Relaxed structures: Zr2CN

In Zr2CN, one N atom in 8 was replaced by B, O or S. All runs used one cell of 32 atoms, in which the atoms and the lattice relaxed.

B substituting for N in Zr2CN (P4/mmm), 1 in 8, relaxed in PBEsol:
{"group": "I4/mmm", "cell": {"a": 9.263, "c": 9.253}, "sites": [["B", "2a", 0, 0, 0], ["C", "16n", 0, 0.2513, 0.2516], ["N", "2b", 0, 0, 0.5], ["N", "4c", 0, 0.5, 0], ["N", "8h", 0.2482, 0.2482, 0.5], ["Zr", "4d", 0, 0.5, 0.25], ["Zr", "4e", 0, 0, 0.2533], ["Zr", "8f", 0.25, 0.25, 0.25], ["Zr", "8i", 0, 0.2516, 0], ["Zr", "8j", 0, 0.251, 0.5]]}

O substituting for N in Zr2CN (P4/mmm), 1 in 8, relaxed in PBEsol:
{"group": "I4/mmm", "cell": {"a": 9.23, "c": 9.21}, "sites": [["C", "16n", 0, 0.2488, 0.2488], ["N", "2b", 0, 0, 0.5], ["N", "4c", 0, 0.5, 0], ["N", "8h", 0.2493, 0.2493, 0], ["O", "2a", 0, 0, 0], ["Zr", "4d", 0, 0.5, 0.25], ["Zr", "4e", 0, 0, 0.2562], ["Zr", "8f", 0.25, 0.25, 0.25], ["Zr", "8i", 0, 0.2571, 0], ["Zr", "8j", 0, 0.2516, 0.5]]}

S substituting for N in Zr2CN (P4/mmm), 1 in 8, relaxed in PBEsol:
{"group": "I4/mmm", "cell": {"a": 9.317, "c": 9.285}, "sites": [["C", "16n", 0, 0.2497, 0.2504], ["N", "2b", 0, 0, 0.5], ["N", "4c", 0, 0.5, 0], ["N", "8h", 0.2494, 0.2494, 0.5], ["S", "2a", 0, 0, 0], ["Zr", "4d", 0, 0.5, 0.25], ["Zr", "4e", 0, 0, 0.2656], ["Zr", "8f", 0.25, 0.25, 0.25], ["Zr", "8i", 0, 0.2662, 0], ["Zr", "8j", 0, 0.2532, 0.5]]}
